Relaxed structures: In5P2As3

In In5P2As3, one In atom in 15 (next to 3 As and 1 P) was replaced by Hg or Pb. All runs used one cell of 30 atoms, in which the atoms and the lattice relaxed.

In5P2As3 (Cm), relaxed in PBE:
{"group": "Cm", "cell": {"a": 7.464, "b": 21.572, "c": 4.302, "beta": 125.17}, "sites": [["As", "2a", 0.4999, 0.5, 0.9999], ["As", "4b", 0.4993, 0.1029, 0.9993], ["In", "2a", 0.257, 0, 0.757], ["In", "4b", 0.2406, 0.2032, 0.7406], ["In", "4b", 0.2568, 0.3968, 0.7568], ["P", "4b", 0.4998, 0.2984, 0.9998]]}

Hg substituting for In (next to 3 As and 1 P) in In5P2As3 (Cm), 1 in 15, relaxed in PBE:
30
Lattice="-6.104 4.3062 -0.0069 6.0824 8.5818 -0.0017 -3.0591 2.1602 -10.7959" pbc="T T T"
In -4.627 8.626 -10.792
As -3.077 15.044 -10.801
As -6.102 4.306 -8.578
In -7.681 6.45 -8.571
In -1.582 6.455 -8.567
As -6.116 8.609 -8.576
As -0.018 8.611 -8.593
In -1.616 10.746 -8.575
P -3.049 2.155 -6.432
In -4.532 4.295 -6.406
P -3.072 6.451 -6.449
In -4.534 8.606 -6.413
In 1.545 8.596 -6.418
P -3.077 10.762 -6.438
In -1.473 2.155 -4.36
In -1.479 6.458 -4.398
P -0.027 8.599 -4.38
In -1.494 10.73 -4.38
P -6.105 4.307 -4.346
P -0.002 4.311 -4.345
Hg 1.418 8.579 -2.294
In -4.607 4.285 -2.227
In 1.496 4.314 -2.227
As -3.045 6.456 -2.221
As 3.047 6.47 -2.213
As 3.032 10.717 -2.215
In -1.573 2.148 -0.015
As 0.001 4.309 -0.004
In 4.526 6.403 -0.017
As 0.022 8.593 -0.02

Pb substituting for In (next to 3 As and 1 P) in In5P2As3 (Cm), 1 in 15, relaxed in PBE:
30
Lattice="-6.1372 4.3447 0.0039 6.1056 8.6447 -0.0039 -3.0618 2.1723 -10.836" pbc="T T T"
In -4.618 4.35 -10.814
As -3.064 6.515 -10.831
In -4.675 8.646 -10.82
In 1.474 8.671 -10.807
As -3.153 10.831 -10.722
As -6.136 4.35 -8.608
In -7.716 6.507 -8.59
In -1.578 6.496 -8.596
As -6.155 8.669 -8.595
As -0.025 8.668 -8.604
In -1.583 10.826 -8.557
P -3.071 2.177 -6.468
P -3.087 6.497 -6.479
In 1.583 8.653 -6.465
P -3.095 10.84 -6.46
In -4.55 4.336 -6.442
In -4.549 8.668 -6.439
P -0.064 8.657 -4.466
In -1.458 2.178 -4.43
P 0.004 4.341 -4.382
P -6.134 4.35 -4.374
In -1.503 6.481 -4.424
In -1.489 10.832 -4.432
As -3.001 2.274 -2.232
In 1.474 4.294 -2.24
In -4.659 4.365 -2.238
As 3.129 6.385 -2.235
As -3.066 6.501 -2.234
Pb 1.483 8.644 -2.215
As -0.001 0.007 0
